Relaxed structures: CaPd5

In CaPd5, one Ca atom in 6 was replaced by Sr or Cd. All runs used one cell of 36 atoms, in which the atoms and the lattice relaxed.

Sr substituting for Ca in CaPd5 (P6/mmm), 1 in 6, relaxed in PBEsol:
{"group": "P6/mmm", "cell": {"a": 9.127, "c": 8.776}, "sites": [["Ca", "1b", 0, 0, 0.5], ["Ca", "2c", "1/3", "2/3", 0], ["Ca", "2d", "1/3", "2/3", 0.5], ["Pd", "6i", 0, 0.5, 0.2535], ["Pd", "6j", 0, 0.3395, 0], ["Pd", "6k", 0, 0.3301, 0.5], ["Pd", "12o", 0.1672, 0.3345, 0.2488], ["Sr", "1a", 0, 0, 0]]}

Cd substituting for Ca in CaPd5 (P6/mmm), 1 in 6, relaxed in PBEsol:
{"group": "P6/mmm", "cell": {"a": 9.059, "c": 8.807}, "sites": [["Ca", "1b", 0, 0, 0.5], ["Ca", "2c", "1/3", "2/3", 0], ["Ca", "2d", "1/3", "2/3", 0.5], ["Cd", "1a", 0, 0, 0], ["Pd", "6i", 0, 0.5, 0.2415], ["Pd", "6j", 0, 0.3177, 0], ["Pd", "6k", 0, 0.3405, 0.5], ["Pd", "12o", 0.1665, 0.3331, 0.2543]]}
